Crystal record: NbRu3Si4 (R3)

This crystal was derived from WRu3Ge4 (R3; itself made from RuGe by substitution) by replacing Ge by Si, then replacing W by Nb.

Method
The geometry is from r2SCAN (our DFT code, 500 eV cutoff) under symmetry constraints. Values from the hybrid HSE06 (our DFT code) and PBEsol (our DFT code) follow a separate relaxation.

Computing times, on virtual CPUs of a shared AMD EPYC server
Method | k-points | One run
r2SCAN (our DFT code) | 8×8×8 | 84 s on 1 CPU
r2SCAN (VASP) | 8×8×8 | not given
PBEsol (our DFT code) | 8×8×8 | 50 s on 1 CPU
r2SCAN+SOC (our DFT code) | 8×8×8 | 3.1 min on 2 CPUs
HSE06 (our DFT code) | 7×7×7 | 3.2 min on 4 CPUs
HISS (our DFT code) | 7×7×7 | 3.3 min on 4 CPUs
One run is the wall time to compute the 8-atom cell from scratch, at fixed geometry with those k-points, plus any analysis of its bands, orbitals and charges, which differs between methods.

HSE06 tends to make a metal's bands too wide and its moments too large, so a GGA is often nearer to measurement. The density of states is a broadened average over interpolated bands, and can be 20% or more from the value at the Fermi level itself.

Properties
Formation energy (eV/atom): r2SCAN gives −0.553, HSE06 gives −0.683, PBEsol gives −0.619
Volume per atom (Å³): r2SCAN gives 13.66, HSE06 gives 13.48, PBEsol gives 13.51
Bulk modulus (GPa): HSE06 gives 226, PBEsol gives 221
Density of states at E_F (states/eV per atom): r2SCAN gives 0.51, HSE06 gives 0.43, PBEsol gives 0.53

It has no band gap in r2SCAN, and the states at the Fermi level are mainly Ru d and Nb d. It has none in HSE06 or HISS either. The machine-learned potential SevenNet-l3i5 disagrees on the bulk modulus, giving 155 GPa.

Stability
At 0 K, r2SCAN finds no imaginary vibration at the zone centre.

Structure
The crystal is trigonal (R3). Its primitive cell in JSON:
{"lattice_angstrom": [[3.3638, 1.9421, -2.7878], [0.0, -3.8842, -2.7878], [-3.3638, 1.9421, -2.7878]], "species": ["Si", "Si", "Si", "Si", "Ru", "Ru", "Ru", "Nb"], "fractional": [[0.0794, 0.0794, 0.0794], [0.4188, 0.897, 0.6102], [0.897, 0.6102, 0.4188], [0.6102, 0.4188, 0.897], [0.1221, 0.6073, 0.8845], [0.6073, 0.8845, 0.1221], [0.8845, 0.1221, 0.6073], [0.3808, 0.3808, 0.3808]]}